Cubic Cr4AlS8 from first principles

Cr4AlS8 was built from Mo4AlS8 (R3m) by replacing Mo by Cr.

PBEsol: plane-wave DFT (VASP), gave the structure
PET-OMat-S: machine-learned potential, relaxed for itself

Computing times, on virtual CPUs of a shared AMD EPYC server
Method | k-points | One run
PBEsol (VASP) | 5×5×5 | 4.9 min on 2 CPUs
PET-OMat-S | n/a | under 1 s on 1 CPU
One run is the wall time to compute the 13-atom cell from scratch, at fixed geometry with those k-points, plus any analysis of its bands, orbitals and charges, which differs between methods.

The formation energy's elemental references include the S8 molecule. The density of states is a broadened average over interpolated bands, and can be 20% or more from the value at the Fermi level itself. The spins were started parallel, and another order may lie lower.

The crystal is cubic (F-43m). Its primitive cell in extended XYZ format, in Å:
13
Lattice="3.2858 1.8971 5.3658 6.5717 0 0 3.2858 5.6913 0" pbc="T T T"
Al 3.286 1.897 5.299
S 6.572 3.794 0.506
S 4.849 4.789 3.319
S 6.572 1.805 3.319
S 3.286 3.586 0.678
S 3.286 1.897 3.065
S 1.824 1.053 0.678
S 4.748 1.053 0.678
S 8.294 4.789 3.319
Cr 5.233 3.021 2.07
Cr 6.572 3.794 4.255
Cr 7.91 3.021 2.07
Cr 6.572 5.34 2.07

Property | Method and value
Formation energy (eV/atom) | PBEsol gives −0.833, PET-OMat-S gives −0.760
Spin moment per atom (μB) | PBEsol gives 0.08
Volume per atom (Å³) | PBEsol gives 15.44, PET-OMat-S gives 16.19
Bulk modulus (GPa) | PET-OMat-S gives 76
Density of states within 0.4 eV of E_F (states/eV per atom) | PBEsol gives 0.49

It has no band gap in PBEsol, and the states at the Fermi level are mainly Cr d.

At 0 K, PET-OMat-S finds no imaginary vibration at the zone centre.